Relaxed structures: HfO2

A uniaxial stress strained HfO2 along [100]. Positive strain is tensile. The atoms and the rest of the lattice relaxed, so that the only stress is the imposed one.

HfO2 (P21/c), -3% uniaxial strain along [100], relaxed in PBE (GPAW):
{"group": "P2_1/c", "cell": {"a": 5.013, "b": 5.278, "c": 5.344, "beta": 98.61}, "sites": [["Hf", "4e", 0.2787, 0.043, 0.2091], ["O", "4e", 0.0761, 0.1577, 0.8389], ["O", "4e", 0.4431, 0.7394, 0.9799]]}

HfO2 (P21/c), -1.5% uniaxial strain along [100], relaxed in PBE (GPAW) (doubtful):
{"group": "P2_1/c", "cell": {"a": 5.09, "b": 5.247, "c": 5.345, "beta": 99.17}, "sites": [["Hf", "4e", 0.2774, 0.0427, 0.2081], ["O", "4e", 0.0718, 0.1639, 0.8432], ["O", "4e", 0.446, 0.7411, 0.9793]]}

HfO2 (P21/c), +1.5% uniaxial strain along [100], relaxed in PBE (GPAW) (doubtful):
{"group": "P2_1/c", "cell": {"a": 5.245, "b": 5.189, "c": 5.339, "beta": 100.3}, "sites": [["Hf", "4e", 0.2753, 0.0421, 0.2065], ["O", "4e", 0.0658, 0.1732, 0.8489], ["O", "4e", 0.4513, 0.7438, 0.979]]}

HfO2 (P21/c), +3% uniaxial strain along [100], relaxed in PBE (GPAW) (doubtful):
{"group": "P2_1/c", "cell": {"a": 5.323, "b": 5.164, "c": 5.332, "beta": 100.89}, "sites": [["Hf", "4e", 0.2745, 0.0418, 0.2057], ["O", "4e", 0.064, 0.1762, 0.8502], ["O", "4e", 0.4535, 0.7449, 0.9793]]}

HfO2 (P21/c), +3% uniaxial strain along [100], other dimensions held, relaxed in PBE (GPAW) (doubtful):
{"group": "P2_1/c", "cell": {"a": 5.322, "b": 5.218, "c": 5.347, "beta": 100.02}, "sites": [["Hf", "4e", 0.274, 0.0421, 0.2063], ["O", "4e", 0.0653, 0.1749, 0.8511], ["O", "4e", 0.4545, 0.7441, 0.9771]]}
